Computed properties of ZrWZn6 (P4/mmm)

This crystal was derived from TiWZn6 (P4/mmm; itself made from VZn3 by substitution) by replacing Ti by Zr.

How was it computed?
Structure relaxed by LDA in the program GPAW. Relaxed separately: the machine-learned potential PET-OMat-S.

Computing times, on virtual CPUs of a shared server
Method | k-points | One run
LDA (GPAW) | 9×9×5 | 2.2 min on 6 CPUs
PET-OMat-S | n/a | under 1 s on 1 CPU
One run is the wall time to compute the 8-atom cell from scratch, at fixed geometry with those k-points, plus any analysis of its bands, orbitals and charges, which differs between methods.

The density of states is a broadened average over interpolated bands, and can be 20% or more from the value at the Fermi level itself.

Where are the atoms?
data_ZrWZn6
_symmetry_space_group_name_H-M 'P4/mmm'
_symmetry_Int_Tables_number 123
_cell_length_a 3.84
_cell_length_b 3.84
_cell_length_c 7.727
_cell_angle_alpha 90
_cell_angle_beta 90
_cell_angle_gamma 90
loop_
_atom_site_label
_atom_site_fract_x
_atom_site_fract_y
_atom_site_fract_z
Zr1 0 0 0
Zn1 0.5 0.5 0
Zn2 0 0.5 0.26
Zn3 0.5 0.5 0.5
W1 0 0 0.5

What is known of its stability?
At 0 K, PET-OMat-S finds no imaginary vibration in a supercell of 32 atoms.

What does the calculation predict?
Property | Method and value
Formation energy (eV/atom) | LDA gives −0.113, PET-OMat-S gives −0.074
Volume per atom (Å³) | LDA gives 14.25, PET-OMat-S gives 15.52
Bulk modulus (GPa) | PET-OMat-S gives 123
Density of states at E_F (states/eV per atom) | LDA gives 0.30

It has no band gap in LDA, and the states at the Fermi level are mainly Zr d, Zn p and W d.